Relaxed structures: Pt2NiAl3

The amount of Ga in Pt2NiAl3 was varied, by putting it in place of one Al atom (site 2 of 3) in cells of 42, 24 and 12 atoms. In each cell the atoms and the lattice relaxed.

Pt2NiAl3 (R3m), relaxed in HSE06:
{"group": "R3m", "cell": {"a": 4.02, "c": 21.143}, "sites": [["Al", "3a", 0, 0, 0.1247], ["Al", "3a", 0, 0, 0.3794], ["Al", "3a", 0, 0, 0.6162], ["Ni", "3a", 0, 0, 0.8812], ["Pt", "3a", 0, 0, 0.0011], ["Pt", "3a", 0, 0, 0.4976]]}

Ga substituting for Al (site 2 of 3) in Pt2NiAl3 (R3m), 4.76% Ga, relaxed in r2SCAN:
{"group": "R3", "cell": {"a": 10.71, "c": 20.866}, "sites": [["Al", "3a", 0, 0, 0.3787], ["Al", "3a", 0, 0, 0.6185], ["Al", "9b", 0.0474, 0.8098, 0.045], ["Al", "9b", 0.0478, 0.8095, 0.7919], ["Al", "9b", 0.048, 0.8096, 0.2849], ["Al", "9b", 0.1417, 0.4277, 0.6178], ["Al", "9b", 0.1429, 0.4283, 0.3784], ["Al", "9b", 0.1434, 0.4285, 0.1254], ["Ga", "3a", 0, 0, 0.1234], ["Ni", "3a", 0, 0, 0.8788], ["Ni", "9b", 0.0467, 0.8083, 0.5462], ["Ni", "9b", 0.1422, 0.4281, 0.88], ["Pt", "3a", 0, 0, 0.4987], ["Pt", "3a", 0, 0, 0.9987], ["Pt", "9b", 0.0473, 0.8093, 0.1652], ["Pt", "9b", 0.0481, 0.8097, 0.6673], ["Pt", "9b", 0.1427, 0.4282, 0.4981], ["Pt", "9b", 0.1432, 0.4286, 0.0009]]}

Ga substituting for Al (site 2 of 3) in Pt2NiAl3 (R3m), 4.76% Ga, relaxed in PBEsol:
{"group": "R3", "cell": {"a": 10.676, "c": 20.866}, "sites": [["Al", "3a", 0, 0, 0.3789], ["Al", "3a", 0, 0, 0.6177], ["Al", "9b", 0.0473, 0.8099, 0.0451], ["Al", "9b", 0.0479, 0.8096, 0.7925], ["Al", "9b", 0.048, 0.8096, 0.2842], ["Al", "9b", 0.1417, 0.4276, 0.617], ["Al", "9b", 0.1429, 0.4282, 0.3786], ["Al", "9b", 0.1435, 0.4284, 0.126], ["Ga", "3a", 0, 0, 0.1235], ["Ni", "3a", 0, 0, 0.8788], ["Ni", "9b", 0.0464, 0.8081, 0.5462], ["Ni", "9b", 0.1421, 0.428, 0.8801], ["Pt", "3a", 0, 0, 0.4986], ["Pt", "3a", 0, 0, 0.9988], ["Pt", "9b", 0.0471, 0.8097, 0.1651], ["Pt", "9b", 0.0481, 0.8097, 0.6675], ["Pt", "9b", 0.1428, 0.428, 0.498], ["Pt", "9b", 0.1433, 0.4286, 0.001]]}

Ga substituting for Al (site 2 of 3) in Pt2NiAl3 (R3m), 4.76% Ga, relaxed in r2SCAN+rVV10:
{"group": "R3", "cell": {"a": 10.68, "c": 20.826}, "sites": [["Al", "3a", 0, 0, 0.3788], ["Al", "3a", 0, 0, 0.6184], ["Al", "9b", 0.0474, 0.8099, 0.045], ["Al", "9b", 0.0478, 0.8095, 0.7919], ["Al", "9b", 0.048, 0.8096, 0.2849], ["Al", "9b", 0.1417, 0.4277, 0.6178], ["Al", "9b", 0.1429, 0.4283, 0.3784], ["Al", "9b", 0.1434, 0.4285, 0.1254], ["Ga", "3a", 0, 0, 0.1233], ["Ni", "3a", 0, 0, 0.8788], ["Ni", "9b", 0.0466, 0.8083, 0.5462], ["Ni", "9b", 0.1423, 0.4282, 0.88], ["Pt", "3a", 0, 0, 0.4988], ["Pt", "3a", 0, 0, 0.9986], ["Pt", "9b", 0.0473, 0.8094, 0.1653], ["Pt", "9b", 0.0481, 0.8097, 0.6673], ["Pt", "9b", 0.1427, 0.4281, 0.4982], ["Pt", "9b", 0.1433, 0.4286, 0.0008]]}

Ga substituting for Al (site 2 of 3) in Pt2NiAl3 (R3m), 4.76% Ga, relaxed in HSE06:
{"group": "R3", "cell": {"a": 10.637, "c": 21.151}, "sites": [["Al", "3a", 0, 0, 0.3798], ["Al", "3a", 0, 0, 0.6167], ["Al", "9b", 0.0473, 0.8098, 0.046], ["Al", "9b", 0.048, 0.8097, 0.7915], ["Al", "9b", 0.0482, 0.8097, 0.283], ["Al", "9b", 0.1413, 0.4275, 0.6159], ["Al", "9b", 0.1429, 0.4281, 0.3793], ["Al", "9b", 0.1436, 0.4285, 0.125], ["Ga", "3a", 0, 0, 0.1227], ["Ni", "3a", 0, 0, 0.8803], ["Ni", "9b", 0.0466, 0.8083, 0.5479], ["Ni", "9b", 0.1421, 0.4281, 0.8816], ["Pt", "3a", 0, 0, 0.498], ["Pt", "3a", 0, 0, 0.999], ["Pt", "9b", 0.0472, 0.8091, 0.1645], ["Pt", "9b", 0.0483, 0.8097, 0.6679], ["Pt", "9b", 0.1428, 0.428, 0.4973], ["Pt", "9b", 0.1435, 0.4287, 0.0014]]}

Ga substituting for Al (site 2 of 3) in Pt2NiAl3 (R3m), 8.33% Ga, relaxed in r2SCAN:
{"group": "R3m", "cell": {"a": 8.086, "c": 20.926}, "sites": [["Al", "3a", 0, 0, 0.3791], ["Al", "3a", 0, 0, 0.6179], ["Al", "9b", 0.1669, 0.3338, 0.7118], ["Al", "9b", 0.1669, 0.3338, 0.4587], ["Al", "9b", 0.1673, 0.3347, 0.9511], ["Ga", "3a", 0, 0, 0.1231], ["Ni", "3a", 0, 0, 0.8786], ["Ni", "9b", 0.167, 0.334, 0.2137], ["Pt", "3a", 0, 0, 0.4985], ["Pt", "3a", 0, 0, 0.9987], ["Pt", "9b", 0.0001, 0.5, 0.001], ["Pt", "9b", 0.1668, 0.3335, 0.8317]]}

Ga substituting for Al (site 2 of 3) in Pt2NiAl3 (R3m), 8.33% Ga, relaxed in PBEsol:
{"group": "R3m", "cell": {"a": 8.056, "c": 20.943}, "sites": [["Al", "3a", 0, 0, 0.3829], ["Al", "3a", 0, 0, 0.6206], ["Al", "9b", 0.0005, 0.5003, 0.6213], ["Al", "9b", 0.0007, 0.5003, 0.8741], ["Al", "9b", 0.0013, 0.5007, 0.3832], ["Ga", "3a", 0, 0, 0.8768], ["Ni", "3a", 0, 0, 0.1213], ["Ni", "9b", 0.0007, 0.5004, 0.1194], ["Pt", "3a", 0, 0, 0.0012], ["Pt", "3a", 0, 0, 0.5016], ["Pt", "9b", 0.0009, 0.5004, 0.5017], ["Pt", "9b", 0.1667, 0.3335, 0.3321]]}

Ga substituting for Al (site 2 of 3) in Pt2NiAl3 (R3m), 8.33% Ga, relaxed in r2SCAN+rVV10:
{"group": "R3m", "cell": {"a": 8.064, "c": 20.88}, "sites": [["Al", "3a", 0, 0, 0.3821], ["Al", "3a", 0, 0, 0.6209], ["Al", "9b", 0.0005, 0.5003, 0.8746], ["Al", "9b", 0.0005, 0.5003, 0.6215], ["Al", "9b", 0.0014, 0.5007, 0.3823], ["Ga", "3a", 0, 0, 0.8769], ["Ni", "3a", 0, 0, 0.1214], ["Ni", "9b", 0.0006, 0.5003, 0.1196], ["Pt", "3a", 0, 0, 0.0014], ["Pt", "3a", 0, 0, 0.5014], ["Pt", "9b", 0.0004, 0.5002, 0.5015], ["Pt", "9b", 0.1667, 0.3334, 0.3324]]}

Ga substituting for Al (site 2 of 3) in Pt2NiAl3 (R3m), 8.33% Ga, relaxed in HSE06:
{"group": "R3m", "cell": {"a": 8.033, "c": 21.204}, "sites": [["Al", "3a", 0, 0, 0.3841], ["Al", "3a", 0, 0, 0.6201], ["Al", "9b", 0.0004, 0.5002, 0.6206], ["Al", "9b", 0.0006, 0.5003, 0.875], ["Al", "9b", 0.0017, 0.5009, 0.3842], ["Ga", "3a", 0, 0, 0.8773], ["Ni", "3a", 0, 0, 0.1199], ["Ni", "9b", 0.0006, 0.5003, 0.118], ["Pt", "3a", 0, 0, 0.0008], ["Pt", "3a", 0, 0, 0.5024], ["Pt", "9b", 0, 0.5, 0.9984], ["Pt", "9b", 0.1668, 0.3335, 0.8357]]}

Ga substituting for Al (site 2 of 3) in Pt2NiAl3 (R3m), 16.7% Ga, relaxed in r2SCAN:
12
Lattice="4.0379 0 0 -2.019 3.4969 0 -2.019 -1.1656 13.9909" pbc="T T T"
Al 0 2.331 0.956
Ga 0 0 2.606
Pt 0 2.331 3.477
Ni 2.019 1.166 4.492
Al 0 2.331 5.967
Pt -2.019 1.166 7.012
Al 0 0 7.951
Al -2.019 1.166 9.619
Pt 0 0 10.45
Ni 0 2.331 11.472
Al 0 0 12.95
Pt 2.019 -1.166 13.988

Ga substituting for Al (site 2 of 3) in Pt2NiAl3 (R3m), 16.7% Ga, relaxed in PBEsol:
12
Lattice="4.0257 0 0 -2.0129 3.4864 0 -2.0129 -1.1621 13.9792" pbc="T T T"
Pt 0 0 0.002
Al 0 2.324 0.958
Ga 0 0 2.615
Pt 0 2.324 3.472
Ni 2.013 1.162 4.486
Al 0 2.324 5.948
Pt -2.013 1.162 7.008
Al 0 0 7.946
Al -2.013 1.162 9.622
Pt 0 0 10.441
Ni 0 2.324 11.463
Al 0 0 12.926

Ga substituting for Al (site 2 of 3) in Pt2NiAl3 (R3m), 16.7% Ga, relaxed in r2SCAN+rVV10:
12
Lattice="4.0263 0 0 -2.0131 3.4869 0 -2.0131 -1.1623 13.9591" pbc="T T T"
Al 0 2.325 0.955
Ga 0 0 2.6
Pt 0 2.325 3.471
Ni 2.013 1.162 4.478
Al 0 2.325 5.953
Pt -2.013 1.162 6.994
Al 0 0 7.933
Al -2.013 1.162 9.597
Pt 0 0 10.429
Ni 0 2.325 11.446
Al 0 0 12.921
Pt 2.013 -1.162 13.957

Ga substituting for Al (site 2 of 3) in Pt2NiAl3 (R3m), 16.7% Ga, relaxed in HSE06:
12
Lattice="4.0183 0 0 -2.0091 3.4799 0 -2.0091 -1.16 14.1347" pbc="T T T"
Pt 0 0 0.006
Al 0 2.32 0.98
Ga 0 0 2.628
Pt 0 2.32 3.504
Ni 2.009 1.16 4.566
Al 0 2.32 6.001
Pt -2.009 1.16 7.093
Al 0 0 8.046
Al -2.009 1.16 9.712
Pt 0 0 10.541
Ni 0 2.32 11.615
Al 0 0 13.049
